Relaxed structures: Mo2GaC

Films of Mo2GaC with (10-10) faces were cut to different thicknesses. Each has the bulk's composition, and bare surfaces. The in-plane lattice was held at the bulk's, and all atoms relaxed.

The (10-10) surface of Mo2GaC (P63/mmc), 5.3 Å film, relaxed in r2SCAN:
16
Lattice="3.0591 0 0 0 13.0691 0 0 0 17.3791" pbc="T T F"
Ga 0 3.267 5.561
C 1.53 7.073 7.398
Mo 0 8.5 7.399
Mo 0 11.103 7.399
C 1.53 12.531 7.398
Ga 1.53 3.267 7.743
Mo 0 0.895 7.832
Mo 0 5.64 7.832
Mo 1.53 7.429 9.547
Mo 1.53 12.174 9.547
Ga 0 9.802 9.636
C 0 0.538 9.981
Mo 1.53 1.966 9.98
Mo 1.53 4.569 9.98
C 0 5.996 9.981
Ga 1.53 9.802 11.819

The (10-10) surface of Mo2GaC (P63/mmc), 5.3 Å film, relaxed in PBEsol:
16
Lattice="3.0338 0 0 0 13.0608 0 0 0 17.3791" pbc="T T F"
Ga 0 3.265 5.61
C 1.517 7.058 7.394
Mo 0 8.48 7.364
Mo 0 11.111 7.364
C 1.517 12.533 7.394
Mo 0 0.887 7.849
Ga 1.517 3.265 7.804
Mo 0 5.644 7.849
Mo 1.517 7.417 9.53
Mo 1.517 12.174 9.53
Ga 0 9.796 9.575
C 0 0.528 9.985
Mo 1.517 1.95 10.015
Mo 1.517 4.581 10.015
C 0 6.002 9.985
Ga 1.517 9.796 11.769

The (10-10) surface of Mo2GaC (P63/mmc), 7.9 Å film, relaxed in r2SCAN:
24
Lattice="3.0591 0 0 0 13.0691 0 0 0 20.0065" pbc="T T F"
Ga 0 3.267 6.731
Mo 0 8.057 6.812
Mo 0 11.547 6.812
C 1.53 6.752 7.18
C 1.53 12.851 7.18
Mo 0 0.96 8.071
Mo 0 5.574 8.071
Ga 0 9.802 8.591
Ga 1.53 3.267 8.948
Mo 1.53 7.72 9.223
Mo 1.53 11.884 9.223
C 0 0 10.003
C 0 6.535 10.003
Mo 1.53 1.185 10.784
Mo 1.53 5.349 10.784
Ga 1.53 9.802 11.058
Ga 0 3.267 11.416
Mo 0 7.495 11.935
Mo 0 12.109 11.935
C 1.53 0.218 12.827
C 1.53 6.317 12.827
Mo 0 1.522 13.195
Mo 0 5.012 13.195
Ga 0 9.802 13.276

The (10-10) surface of Mo2GaC (P63/mmc), 7.9 Å film, relaxed in PBEsol:
24
Lattice="3.0338 0 0 0 13.0608 0 0 0 20.0065" pbc="T T F"
Ga 0 3.265 6.705
Mo 0 8.047 6.831
Mo 0 11.544 6.831
C 1.517 6.741 7.205
C 1.517 12.851 7.205
Mo 0 0.967 8.101
Mo 0 5.563 8.101
Ga 0 9.796 8.606
Ga 1.517 3.265 8.949
Mo 1.517 7.714 9.229
Mo 1.517 11.878 9.229
C 0 0 10.003
C 0 6.53 10.003
Mo 1.517 1.183 10.778
Mo 1.517 5.347 10.778
Ga 1.517 9.796 11.058
Ga 0 3.265 11.4
Mo 0 7.498 11.906
Mo 0 12.093 11.906
C 1.517 0.21 12.801
C 1.517 6.32 12.801
Mo 0 1.517 13.175
Mo 0 5.014 13.175
Ga 0 9.796 13.302

The (10-10) surface of Mo2GaC (P63/mmc), 10.5 Å film, relaxed in r2SCAN:
32
Lattice="3.0591 0 0 0 13.0691 0 0 0 22.6339" pbc="T T F"
Ga 0 3.267 6.691
Mo 0 7.854 6.729
Mo 0 11.75 6.729
C 1.53 6.607 7.191
C 1.53 12.996 7.191
Mo 0 1.057 8.152
Mo 0 5.477 8.152
Ga 0 9.802 8.3
Ga 1.53 3.267 9.006
Mo 1.53 7.68 9.153
Mo 1.53 11.923 9.153
C 0 0.023 10.001
C 0 6.512 10.001
Ga 1.53 9.802 10.828
Mo 1.53 1.187 10.861
Mo 1.53 5.348 10.861
Ga 0 3.267 11.805
Mo 0 7.721 11.773
Mo 0 11.882 11.773
C 1.53 6.557 12.633
C 1.53 13.046 12.633
Mo 0 1.146 13.481
Mo 0 5.389 13.481
Ga 0 9.802 13.628
Ga 1.53 3.267 14.334
Mo 1.53 7.592 14.482
Mo 1.53 12.012 14.482
C 0 0.073 15.442
C 0 6.462 15.442
Mo 1.53 1.319 15.905
Mo 1.53 5.215 15.905
Ga 1.53 9.802 15.943

The (10-10) surface of Mo2GaC (P63/mmc), 10.5 Å film, relaxed in PBEsol:
32
Lattice="3.0338 0 0 0 13.0608 0 0 0 22.6339" pbc="T T F"
Ga 0 3.265 6.695
Mo 0 7.849 6.764
Mo 0 11.742 6.764
C 1.517 6.594 7.224
C 1.517 12.997 7.224
Mo 0 1.062 8.189
Mo 0 5.468 8.189
Ga 0 9.796 8.335
Ga 1.517 3.265 9.036
Mo 1.517 7.678 9.171
Mo 1.517 11.913 9.171
C 0 0.018 10.01
C 0 6.512 10.01
Mo 1.517 1.182 10.862
Mo 1.517 5.348 10.862
Ga 1.517 9.796 10.851
Ga 0 3.265 11.783
Mo 0 7.712 11.772
Mo 0 11.879 11.772
C 1.517 6.549 12.624
C 1.517 13.043 12.624
Mo 0 1.148 13.463
Mo 0 5.383 13.463
Ga 0 9.796 13.598
Ga 1.517 3.265 14.299
Mo 1.517 7.593 14.445
Mo 1.517 11.998 14.445
C 0 0.064 15.41
C 0 6.467 15.41
Mo 1.517 1.318 15.87
Mo 1.517 5.212 15.87
Ga 1.517 9.796 15.939

The (10-10) surface of Mo2GaC (P63/mmc), 13.1 Å film, relaxed in r2SCAN:
40
Lattice="3.0591 0 0 0 13.0691 0 0 0 25.2614" pbc="T T F"
Ga 0 3.267 6.636
Mo 0 7.949 6.771
Mo 0 11.655 6.771
C 1.53 6.651 7.157
C 1.53 12.952 7.157
Mo 0 1.033 8.066
Mo 0 5.501 8.066
Ga 0 9.802 8.441
Ga 1.53 3.267 8.915
Mo 1.53 7.632 9.173
Mo 1.53 11.971 9.173
C 0 0.137 9.965
C 0 6.397 9.965
Mo 1.53 1.268 10.886
Mo 1.53 5.266 10.886
Ga 1.53 9.802 10.856
Mo 0 7.638 11.719
Mo 0 11.965 11.719
Ga 0 3.267 11.891
C 1.53 0 12.631
C 1.53 6.535 12.631
Ga 0 9.802 13.371
Mo 0 1.104 13.543
Mo 0 5.431 13.543
Ga 1.53 3.267 14.405
Mo 1.53 7.803 14.375
Mo 1.53 11.801 14.375
C 0 6.672 15.297
C 0 12.932 15.297
Mo 1.53 1.098 16.088
Mo 1.53 5.437 16.088
Ga 1.53 9.802 16.346
Ga 0 3.267 16.82
Mo 0 7.568 17.196
Mo 0 12.036 17.196
C 1.53 0.117 18.104
C 1.53 6.418 18.104
Mo 0 1.414 18.491
Mo 0 5.12 18.491
Ga 0 9.802 18.625

The (10-10) surface of Mo2GaC (P63/mmc), 13.1 Å film, relaxed in PBEsol:
40
Lattice="3.0338 0 0 0 13.0608 0 0 0 25.2614" pbc="T T F"
Ga 0 3.265 6.663
Mo 0 7.896 6.788
Mo 0 11.695 6.788
C 1.517 6.616 7.21
C 1.517 12.975 7.21
Mo 0 1.05 8.142
Mo 0 5.481 8.142
Ga 0 9.796 8.409
Ga 1.517 3.265 8.984
Mo 1.517 7.643 9.188
Mo 1.517 11.948 9.188
C 0 0.092 9.998
C 0 6.438 9.998
Mo 1.517 1.234 10.895
Mo 1.517 5.296 10.895
Ga 1.517 9.796 10.861
Mo 0 7.654 11.742
Mo 0 11.937 11.742
Ga 0 3.265 11.841
C 1.517 0 12.631
C 1.517 6.53 12.631
Ga 0 9.796 13.42
Mo 0 1.124 13.52
Mo 0 5.406 13.52
Ga 1.517 3.265 14.401
Mo 1.517 7.765 14.366
Mo 1.517 11.827 14.366
C 0 6.622 15.264
C 0 12.969 15.264
Mo 1.517 1.113 16.073
Mo 1.517 5.418 16.073
Ga 1.517 9.796 16.277
Ga 0 3.265 16.853
Mo 0 7.58 17.119
Mo 0 12.011 17.119
C 1.517 0.086 18.052
C 1.517 6.445 18.052
Mo 0 1.366 18.473
Mo 0 5.165 18.473
Ga 0 9.796 18.598
